Relaxed structures: CdHg5S2Se4

In CdHg5S2Se4, every Hg atom was replaced by Mg, Zn or Pb. Each began in the structure of CdHg5S2Se4, and the atoms and the lattice relaxed within its symmetry.

Mg5CdS2Se4 (P1), relaxed in PBEsol (VASP):
12
Lattice="3.5915 -6.2241 -0.0022 3.5894 6.2229 0.0021 -2.3877 0.0028 6.7724" pbc="T T T"
Mg 3.677 -1.039 0.096
Mg 3.577 3.185 0.09
S 6.012 -1.011 0.843
Se 2.42 -3.135 0.896
Se 2.408 1.044 0.897
Cd 2.401 5.25 3.39
Mg 2.384 -3.194 3.455
Mg 2.494 1.041 3.459
Se 1.278 -1.045 4.304
S 4.789 1.064 4.307
Se 1.205 3.089 4.303
Mg 1.198 -5.242 6.765

Zn5CdS2Se4 (P1), relaxed in PBEsol (VASP):
12
Lattice="3.444 -5.964 -0.0065 3.4313 5.9567 0.0037 -2.2888 0.008 6.5" pbc="T T T"
Zn 3.531 -0.996 0.084
Zn 3.425 3.021 0.079
S 5.775 -0.979 0.72
Se 2.317 -2.991 0.873
Se 2.307 0.984 0.876
Cd 2.28 5.034 3.244
Zn 2.279 -3.051 3.317
Zn 2.386 0.99 3.323
Se 1.114 2.884 4.149
Se 1.285 -1.003 4.153
S 4.545 1.091 4.159
Zn 1.146 -4.991 6.492

CdPb5S2Se4 (P1), relaxed in PBEsol (VASP):
12
Lattice="2.9969 -5.1926 -1.028 6.2131 7.0459 0.526 -3.5395 0.2434 6.3465" pbc="T T T"
Se 2.048 -1.942 -0.254
Pb 4.635 -0.429 -0.021
S 7.216 0.925 0.166
Pb 0.448 0.637 0.414
Se 3.095 2.089 0.502
Pb 5.641 3.686 0.587
Pb 2.214 -2.389 2.831
Se 0.692 0.104 3.357
S 5.98 3.078 3.379
Pb 3.391 1.736 3.469
Se 2.001 4.315 3.938
Cd 4.276 6.037 3.884

CdPb5S2Se4 (P1), held on the lattice of CdHg5S2Se4, relaxed in r2SCAN (VASP):
12
Lattice="3.7323 -6.4726 0.0013 3.7323 6.4726 0.0009 -2.4799 -0.0002 7.0367" pbc="T T T"
Pb 3.775 4.186 0.114
Pb 0.652 0.868 0.611
S 5.53 -0.51 1.061
Se 3.045 2.16 1.938
Pb 2.18 -4.002 2.931
Cd 2.239 4.779 3.327
Se 1.236 -1.354 3.554
Pb 2.857 1.098 4.584
Se 0.66 3.127 4.704
S 1.837 -6.097 4.93
Pb 0.899 -0.807 6.455
Se 0.336 -3.45 6.926

CdPb5S2Se4 (P1), held on the lattice of CdHg5S2Se4, relaxed in PBEsol (VASP):
12
Lattice="3.7031 -6.4217 0.0016 3.7025 6.4214 0.001 -2.46 -0.0002 6.9811" pbc="T T T"
Pb 3.71 4.196 0.051
Pb 0.671 0.836 0.74
S 5.461 -0.425 1.065
Se 3.009 2.198 1.969
Pb 2.121 -4.008 2.859
Cd 2.218 4.719 3.252
Se 1.252 -1.311 3.447
Pb 2.903 1.103 4.634
Se 0.654 3.048 4.629
S 1.896 -6.134 4.986
Pb 0.844 -0.79 6.294
Se 0.309 -3.436 6.887
